Orthorhombic YNi2B2 from first principles

YNi2B2 was built from YIr2B2 (Fddd) by replacing Ir by Ni.

The geometry is from r2SCAN (our DFT code, 500 eV cutoff) under symmetry constraints. Single-point runs followed with the hybrid HSE06 (our DFT code) and the hybrid HISS+SOC (our DFT code). Values from PBEsol (our DFT code) follow a separate relaxation.

Computing times, on virtual CPUs of a shared AMD EPYC server
Method | k-points | One run
r2SCAN (our DFT code) | 8×8×8 | 79 s on 1 CPU
r2SCAN (GPAW) | 8×8×8 | not given
PBEsol (our DFT code) | 8×8×8 | 51 s on 1 CPU
v2-sregTM (VASP) | 8×8×8 | not given
HISS+SOC (our DFT code) | 8×8×8 | 12 min on 16 CPUs
HSE06 (our DFT code) | 8×8×8 | 1.9 min on 8 CPUs
PBEsol+DMFT (w2dynamics) | 8×8×8 | not given
One run is the wall time to compute the 10-atom cell from scratch, at fixed geometry with those k-points, plus any analysis of its bands, orbitals and charges, which differs between methods. DMFT's k-points and times are for primitive cells, which can have fewer atoms, and one run covers its bands and all the iterations of its loop.

The properties listed below are for a state with no moment on Ni. HSE06 tends to make a metal's bands too wide and its moments too large, so a GGA is often nearer to measurement. HISS+SOC tends to make a metal's bands too wide and its moments too large, so a GGA is often nearer to measurement. HISS is a doubly range-separated hybrid on PBE, with exact exchange only at middle range. The density of states is a broadened average over interpolated bands, and can be 20% or more from the value at the Fermi level itself.

The crystal is orthorhombic (Fddd). Its primitive cell in POSCAR format:
YNi2B2
1.0
0 4.5331 4.6465
2.9039 0 4.6465
2.9039 4.5331 0
B Y Ni
4 2 4
Direct
0.0699 0.4301 0.0699
0.1801 0.8199 0.1801
0.4301 0.0699 0.4301
0.8199 0.1801 0.8199
0.75 0.75 0.75
0.5 0.5 0.5
0.1193 0.1193 0.3807
0.1307 0.1307 0.8693
0.3807 0.3807 0.1193
0.8693 0.8693 0.1307

Property | Method and value
Formation energy (eV/atom) | r2SCAN gives −0.471, PBEsol gives −0.460
Volume per atom (Å³) | r2SCAN gives 12.23, PBEsol gives 12.03
Density of states at E_F (states/eV per atom) | r2SCAN gives 0.50, HSE06 gives 0.37, PBEsol gives 0.54, HISS+SOC gives 0.34
Highest phonon at Γ (cm⁻¹) | PBEsol gives 721

It has no band gap in r2SCAN, and the states at the Fermi level are mainly Ni d and Y d. It has none in HISS+SOC or HSE06 either. The machine-learned potential MACE-MPA-0 has no result, as it relaxes the crystal to another structure. Dynamical mean-field theory (PBEsol+DMFT in w2dynamics; U = 8.5 eV and J = 0.93 eV on Ni d) describes the paramagnet at 600 K. Such results depend on U and J. The paramagnet is a Fermi liquid. It has a mass enhancement of 1.1 and no large unscreened d moment.

At 0 K, PBEsol finds it unstable against strain.